Relaxed structures: In3Ga4AlP8

One point defect at a time was put into In3Ga4AlP8: In-on-Ga antisite (site 2 of 4); P-on-In antisite (site 2 of 3); Ga-on-In antisite (site 2 of 3). The perfect cell has 32 atoms. Its lattice was held, and the atoms relaxed.

A neutral In-on-Ga antisite (site 2 of 4) in In3Ga4AlP8 (Pm), 32-atom cell, relaxed in PBE:
32
Lattice="0 -8.0157 0 6.9609 -4.0079 0.0088 -2.3037 4.0079 13.0983" pbc="T T T"
Ga 0.009 -3.996 0.041
In 3.468 -2.004 0.017
Ga 0.009 -0.012 0.041
P 1.061 -6.012 0.743
P 4.756 -8.017 0.913
P 4.756 -4.007 0.913
P 1.061 -2.004 0.868
Ga 1.147 -2.004 3.242
Ga 4.687 -8.021 3.312
In 1.144 -6.012 3.259
Ga 4.687 -4.002 3.312
P 2.38 -8.107 3.976
P 2.38 -3.917 3.976
P 5.827 -6.012 4.118
P 5.726 -10.02 4.174
In 2.299 -3.993 6.519
Ga -1.144 -2.004 6.517
In 2.299 -0.014 6.519
Ga 5.799 -2.004 6.561
P 3.592 -6.012 7.315
P -0.111 -4.007 7.392
P 3.59 -2.004 7.361
P -0.111 -0.001 7.392
Al -0.028 -4.01 9.797
Al -0.028 0.002 9.797
In 3.523 -6.012 9.855
In 3.515 -2.004 9.872
P 1.062 -6.012 10.539
P 1.058 -2.004 10.527
P 4.762 -8.022 10.777
P 4.762 -4.002 10.777
In 1.182 -2.004 13.093

A neutral P-on-In antisite (site 2 of 3) in In3Ga4AlP8 (Pm), 32-atom cell, relaxed in PBE:
32
Lattice="0 -8.0157 0 6.9609 -4.0079 0.0088 -2.3037 4.0079 13.0983" pbc="T T T"
Ga 0.06 -8.016 0.063
Ga 0 -4.008 0.14
P 1.114 -6.027 0.912
P 4.798 -4.008 0.895
P 1.114 -1.989 0.912
P 4.739 -8.016 0.962
Ga 4.805 -8.016 3.346
Ga 1.252 -6.026 3.301
Ga 4.771 -4.008 3.289
Ga 1.252 -1.99 3.301
P 2.425 -4.008 3.937
P 5.927 -10.033 4.12
P 2.493 -8.016 4.146
P 5.927 -5.999 4.12
P 2.261 0 6.411
Ga -1.131 -5.963 6.503
In 2.396 -4.008 6.498
Ga -1.131 -2.052 6.503
P 3.518 -6.272 7.134
P 3.518 -1.744 7.134
P -0.032 -4.008 7.387
P -0.959 0 7.627
In 3.503 -6.044 9.761
Al -0.014 -4.008 9.796
In 3.503 -1.971 9.761
Al -0.16 0 9.829
P 1.044 -6.038 10.51
P 1.044 -1.978 10.51
P 4.773 -8.016 10.768
P 4.651 -4.008 10.851
In 1.199 -6.017 13.09
In 1.199 -1.998 13.09

A neutral Ga-on-In antisite (site 2 of 3) in In3Ga4AlP8 (Pm), 32-atom cell, relaxed in PBE:
32
Lattice="0 -8.0157 0 6.9609 -4.0079 0.0088 -2.3037 4.0079 13.0983" pbc="T T T"
In 3.466 -6.012 0.017
In 3.466 -2.003 0.017
Ga 0.015 -4.008 0.075
Ga 0.016 0 0.075
P 4.744 -8.016 0.928
P 1.066 -6.019 0.891
P 4.751 -4.008 0.913
P 1.066 -1.997 0.891
Ga 4.667 -8.016 3.337
Ga 1.147 -6.022 3.277
Ga 4.68 -4.008 3.309
Ga 1.147 -1.994 3.277
P 2.325 -4.008 3.937
P 5.82 -10.019 4.122
P 2.321 -8.016 4.068
P 5.82 -6.012 4.122
Ga 2.315 -8.016 6.49
Ga -1.143 -6.008 6.518
In 2.298 -4.008 6.496
Ga -1.143 -2.007 6.518
P 3.54 -6.098 7.267
P 3.54 -1.918 7.267
P -0.004 0 7.34
P -0.109 -4.008 7.395
In 3.518 -6.025 9.827
Al -0.028 -4.008 9.802
In 3.518 -1.991 9.827
Al -0.011 0 9.771
P 1.062 -6.012 10.539
P 1.062 -2.003 10.539
P 4.766 -8.016 10.795
P 4.766 -4.008 10.761
